Relaxed structures: HfZr2Cr

Biaxial strain was applied to HfZr2Cr in the (010) plane. Positive strain is tensile. Indices refer to the conventional cell of the ordered crystal (Pmmm). On the tetragonal axes of the simpler crystal in which Cr and Zr aren't told apart, (010) is of the type {100}. The atoms and the rest of the lattice relaxed, so that the only stress is the imposed one.

HfZr2Cr (Pmmm), -1% biaxial strain in the (010) plane, spin-polarized, relaxed in PBEsol (VASP):
{"group": "Pmmm", "cell": {"a": 3.265, "b": 4.828, "c": 4.829}, "sites": [["Cr", "1g", 0, 0.5, 0.5], ["Hf", "1f", 0.5, 0.5, 0], ["Zr", "1a", 0, 0, 0], ["Zr", "1d", 0.5, 0, 0.5]]}

HfZr2Cr (Pmmm), -2% biaxial strain in the (010) plane, spin-polarized, relaxed in PBEsol (VASP):
{"group": "Pmmm", "cell": {"a": 3.232, "b": 4.78, "c": 4.883}, "sites": [["Cr", "1g", 0, 0.5, 0.5], ["Hf", "1f", 0.5, 0.5, 0], ["Zr", "1a", 0, 0, 0], ["Zr", "1d", 0.5, 0, 0.5]]}

HfZr2Cr (Pmmm), -3% biaxial strain in the (010) plane, spin-polarized, relaxed in PBEsol (VASP):
{"group": "Pmmm", "cell": {"a": 3.199, "b": 4.731, "c": 4.944}, "sites": [["Cr", "1g", 0, 0.5, 0.5], ["Hf", "1f", 0.5, 0.5, 0], ["Zr", "1a", 0, 0, 0], ["Zr", "1d", 0.5, 0, 0.5]]}

HfZr2Cr (Pmmm), -3% biaxial strain in the (010) plane, other dimensions held, spin-polarized, relaxed in PBEsol (VASP):
{"group": "Pmmm", "cell": {"a": 3.199, "b": 4.731, "c": 4.778}, "sites": [["Cr", "1g", 0, 0.5, 0.5], ["Hf", "1f", 0.5, 0.5, 0], ["Zr", "1a", 0, 0, 0], ["Zr", "1d", 0.5, 0, 0.5]]}
